Relaxed structures: CoPSe

Biaxial strain was applied to CoPSe in the (100) plane. Positive strain is tensile. Indices refer to the conventional cell of the ordered crystal (P21/c). The atoms and the rest of the lattice relaxed, so that the only stress is the imposed one.

CoPSe (P21/c), relaxed in HSE06 (VASP):
{"group": "P2_1/c", "cell": {"a": 5.753, "b": 5.548, "c": 5.705, "beta": 104.72}, "sites": [["Co", "4e", 0.2373, 0.0124, 0.247], ["P", "4e", 0.1365, 0.1235, 0.8588], ["Se", "4e", 0.3437, 0.6227, 0.1567]]}

CoPSe (P21/c), relaxed in PBEsol (VASP):
{"group": "P2_1/c", "cell": {"a": 5.719, "b": 5.522, "c": 5.672, "beta": 104.57}, "sites": [["Co", "4e", 0.2361, 0.0143, 0.2475], ["P", "4e", 0.1343, 0.1279, 0.8624], ["Se", "4e", 0.3475, 0.6267, 0.1548]]}

CoPSe (P21/c), -1.2% biaxial strain in the (100) plane, relaxed in HSE06 (VASP):
{"group": "P2_1/c", "cell": {"a": 5.77, "b": 5.481, "c": 5.636, "beta": 104.46}, "sites": [["Co", "4e", 0.2372, 0.0123, 0.2474], ["P", "4e", 0.1348, 0.1238, 0.8585], ["Se", "4e", 0.3453, 0.6225, 0.1575]]}

CoPSe (P21/c), -1.2% biaxial strain in the (100) plane, relaxed in PBEsol (VASP):
{"group": "P2_1/c", "cell": {"a": 5.739, "b": 5.456, "c": 5.604, "beta": 104.21}, "sites": [["Co", "4e", 0.236, 0.014, 0.248], ["P", "4e", 0.1326, 0.1279, 0.862], ["Se", "4e", 0.349, 0.6262, 0.1559]]}

CoPSe (P21/c), -1.2% biaxial strain in the (100) plane, relaxed in r2SCAN (VASP):
{"group": "P2_1/c", "cell": {"a": 5.8, "b": 5.502, "c": 5.658, "beta": 104.58}, "sites": [["Co", "4e", 0.2348, 0.0139, 0.2467], ["P", "4e", 0.1344, 0.1252, 0.8597], ["Se", "4e", 0.3466, 0.6241, 0.1572]]}

CoPSe (P21/c), +1.2% biaxial strain in the (100) plane, relaxed in HSE06 (VASP):
{"group": "P2_1/c", "cell": {"a": 5.738, "b": 5.614, "c": 5.773, "beta": 104.96}, "sites": [["Co", "4e", 0.2375, 0.0125, 0.2466], ["P", "4e", 0.138, 0.123, 0.8591], ["Se", "4e", 0.3422, 0.6228, 0.1561]]}

CoPSe (P21/c), +1.2% biaxial strain in the (100) plane, relaxed in PBEsol (VASP):
{"group": "P2_1/c", "cell": {"a": 5.702, "b": 5.588, "c": 5.74, "beta": 104.93}, "sites": [["Co", "4e", 0.2361, 0.0147, 0.247], ["P", "4e", 0.1358, 0.1278, 0.8627], ["Se", "4e", 0.346, 0.627, 0.1539]]}

CoPSe (P21/c), +1.2% biaxial strain in the (100) plane, relaxed in r2SCAN (VASP):
{"group": "P2_1/c", "cell": {"a": 5.765, "b": 5.636, "c": 5.796, "beta": 105.15}, "sites": [["Co", "4e", 0.2351, 0.0146, 0.2457], ["P", "4e", 0.1372, 0.1245, 0.8603], ["Se", "4e", 0.3441, 0.6245, 0.1558]]}

CoPSe (P21/c), +2.4% biaxial strain in the (100) plane, relaxed in HSE06 (VASP):
{"group": "P2_1/c", "cell": {"a": 5.725, "b": 5.681, "c": 5.842, "beta": 105.19}, "sites": [["Co", "4e", 0.2377, 0.0127, 0.2461], ["P", "4e", 0.1394, 0.1224, 0.8593], ["Se", "4e", 0.3408, 0.6227, 0.1556]]}

CoPSe (P21/c), +2.4% biaxial strain in the (100) plane, relaxed in PBEsol (VASP):
{"group": "P2_1/c", "cell": {"a": 5.688, "b": 5.654, "c": 5.808, "beta": 105.38}, "sites": [["Co", "4e", 0.2362, 0.015, 0.2465], ["P", "4e", 0.1373, 0.1278, 0.8628], ["Se", "4e", 0.3446, 0.627, 0.1533]]}

CoPSe (P21/c), +2.4% biaxial strain in the (100) plane, relaxed in r2SCAN (VASP):
{"group": "P2_1/c", "cell": {"a": 5.751, "b": 5.703, "c": 5.865, "beta": 105.44}, "sites": [["Co", "4e", 0.2353, 0.015, 0.2452], ["P", "4e", 0.1383, 0.124, 0.8604], ["Se", "4e", 0.3429, 0.6244, 0.1555]]}

CoPSe (P21/c), +2.4% biaxial strain in the (100) plane, other dimensions held, relaxed in HSE06 (VASP):
{"group": "P2_1/c", "cell": {"a": 5.762, "b": 5.681, "c": 5.842, "beta": 105.05}, "sites": [["Co", "4e", 0.2372, 0.0126, 0.2459], ["P", "4e", 0.1386, 0.1221, 0.859], ["Se", "4e", 0.3412, 0.6224, 0.1559]]}

CoPSe (P21/c), +2.4% biaxial strain in the (100) plane, other dimensions held, relaxed in PBEsol (VASP):
{"group": "P2_1/c", "cell": {"a": 5.728, "b": 5.654, "c": 5.808, "beta": 104.91}, "sites": [["Co", "4e", 0.2356, 0.015, 0.2462], ["P", "4e", 0.1361, 0.1273, 0.8627], ["Se", "4e", 0.3454, 0.6268, 0.1533]]}

CoPSe (P21/c), +2.4% biaxial strain in the (100) plane, other dimensions held, relaxed in r2SCAN (VASP):
{"group": "P2_1/c", "cell": {"a": 5.791, "b": 5.703, "c": 5.865, "beta": 105.22}, "sites": [["Co", "4e", 0.2346, 0.0149, 0.2449], ["P", "4e", 0.1375, 0.1237, 0.8601], ["Se", "4e", 0.3433, 0.6242, 0.1557]]}
